Crystal record: NiSb2Te4 (R-3m)

The starting structure is that of MnBi2Te4 (R-3m), with Mn replaced by Ni and Bi replaced by Sb.

The geometry is from rev-vdW-DF2 (VASP, 450 eV cutoff) under symmetry constraints.

Computing times, on virtual CPUs of a shared server
Method | k-points | One run
rev-vdW-DF2 (VASP) | 11×11×11 | 2.4 min on 8 CPUs
One run is the wall time to compute the 7-atom cell from scratch, at fixed geometry with those k-points, plus any analysis of its bands, orbitals and charges, which differs between methods.

The density of states is a broadened average over interpolated bands, and can be 20% or more from the value at the Fermi level itself. The properties listed below are for a state with no moment on Ni.

Property | rev-vdW-DF2
Formation energy (eV/atom) | −0.071
Volume per atom (Å³) | 27.58
Density of states at E_F (states/eV per atom) | 0.68

It has no band gap in rev-vdW-DF2, and the states at the Fermi level are mainly Ni d and Te p.

data_NiSb2Te4
_symmetry_space_group_name_H-M 'R-3m'
_symmetry_Int_Tables_number 166
_cell_length_a 4.08
_cell_length_b 4.08
_cell_length_c 40.167
_cell_angle_alpha 90
_cell_angle_beta 90
_cell_angle_gamma 120
loop_
_atom_site_label
_atom_site_fract_x
_atom_site_fract_y
_atom_site_fract_z
Ni1 0 0 0
Sb1 0 0 0.4201
Te1 0 0 0.1328
Te2 0 0 0.3008